Sc2In4AlGaN8 (Amm2)

Sc2In4AlGaN8 was modelled from ScIn2GaN4 (Cmmm; itself made from ScN by substitution) by replacing 50% of the Ga by Al in an ordered pattern.

How was it computed?
Structure relaxed by PBE in the program Quantum ESPRESSO. Also run on that structure: the hybrid HSE06 (VASP). Relaxed separately: the machine-learned potential PET-OMat-S.

Computing times, on virtual CPUs of a shared server
Method | k-points | One run
PBE (Quantum ESPRESSO) | 5×5×6 | 7 min on 8 CPUs
r2SCAN (VASP) | 5×5×6 | not given
HSE06 (VASP) | 3×3×3 | not given
PET-OMat-S | n/a | under 1 s on 1 CPU
One run is the wall time to compute the 16-atom cell from scratch, at fixed geometry with those k-points, plus any analysis of its bands, orbitals and charges, which differs between methods.

A machine-learned potential finds that this structure, once disturbed, distorts and gains at least 39 meV per atom. The HSE06 k-mesh misses a band edge, which was reached by a step of 0.31 eV along the PBE bands.

Where are the atoms?
The crystal is orthorhombic (Amm2). Its primitive cell in extended XYZ format, in Å:
16
Lattice="0 3.2383 -6.4748 0 3.2383 6.4748 4.5558 0 0" pbc="T T T"
N 2.278 3.238 -4.836
N 0 4.736 3.387
N 2.278 3.238 4.863
N 0 4.975 -0.012
N 2.278 3.238 1.596
N 0 1.74 3.387
N 2.278 3.238 -1.615
N 0 1.501 -0.012
Sc 0 3.238 1.737
Sc 0 3.238 -1.703
Al 0 3.238 4.86
Ga 0 3.238 -5.12
In 2.278 4.86 -0.026
In 2.278 1.621 3.235
In 2.278 1.617 -0.026
In 2.278 4.855 3.235

What does the calculation predict?
Band gap (eV): PBE gives 0.61, HSE06 gives 1.62
Formation energy (eV/atom): PBE gives −0.346, PET-OMat-S gives −0.406
Volume per atom (Å³): PBE gives 11.94, PET-OMat-S gives 11.92

In PBE the valence edge is mainly N p; the conduction edge is mainly N s and In s.

What is known of its stability?
At 0 K, PET-OMat-S finds it unstable, with imaginary vibration at the zone centre (down to 206i cm⁻¹).